SrMg5 (P6/mmm)

The starting structure is Materials Project mp-981214.

How was it computed?
We optimised the atoms and lattice with plane-wave PBEsol, keeping the symmetry. For comparison we relaxed it with the hybrid HSE06, the machine-learned potential SevenNet-l3i5 and r2SCAN.

Computing times, on virtual CPUs of a shared Intel Xeon server
Method | k-points | One run
PBEsol | 7×7×8 | 46 s on 1 CPU
r2SCAN | 7×7×8 | 56 s on 1 CPU
HSE12s | 6×6×7 | 2.9 min on 4 CPUs
HSE06 | 6×6×7 | 89 s on 4 CPUs
SevenNet-l3i5 | n/a | under 1 s on 1 CPU
One run is the wall time to compute the 6-atom cell from scratch, at fixed geometry with those k-points, plus any analysis of its bands, orbitals and charges, which differs between methods.

PBEsol: This metal's shear constants change too much with the k-mesh or smearing to give. HSE06 tends to make a metal's bands too wide and its moments too large, so a GGA is often nearer to measurement. The density of states is a broadened average over interpolated bands, and can be 20% or more from the value at the Fermi level itself.

Where are the atoms?
The crystal is hexagonal (P6/mmm). Its primitive cell in POSCAR format:
SrMg5
1.0
6.1543 0 0
-3.0771 5.3298 0
0 0 4.9996
Mg Sr
5 1
Direct
0.3333 0.6667 0
0.6667 0.3333 0
0.5 0 0.5
0.5 0.5 0.5
0 0.5 0.5
0 0 0

What does the calculation predict?
Property | PBEsol | HSE06 | SevenNet-l3i5 | r2SCAN
Formation energy (eV/atom) | −0.048 | −0.052 | −0.044 | −0.052
Volume per atom (Å³) | 27.33 | 28.11 | 27.97 | 27.88
Bulk modulus (GPa) | 30 | 30 | 29 | 31
Density of states at E_F (states/eV per atom) | 0.57 | 0.52 | n/a | 0.53
Highest phonon at Γ (cm⁻¹) | 281 | 278 | 235 | 281

It has no band gap in PBEsol. It has none in HSE12s or HSE06 either.

What is known of its stability?
At 0 K, PBEsol finds no imaginary vibration at the zone centre.